Relaxed structures: W2In2BC

In W2In2BC, every B atom was replaced by P or Ga. Each began in the structure of W2In2BC, and the atoms and the lattice relaxed within its symmetry.

W2In2PC (Amm2), held on the lattice of W2In2BC, relaxed in PBEsol (VASP):
{"group": "Amm2", "cell": {"a": 2.979, "b": 3.02, "c": 19.355}, "sites": [["C", "2b", 0.5, 0, 0.5821], ["In", "2a", 0, 0, 0.305], ["In", "2b", 0.5, 0, 0.6934], ["P", "2a", 0, 0, 0.4583], ["W", "2a", 0, 0, 0.0532], ["W", "2b", 0.5, 0, 0.9079]]}
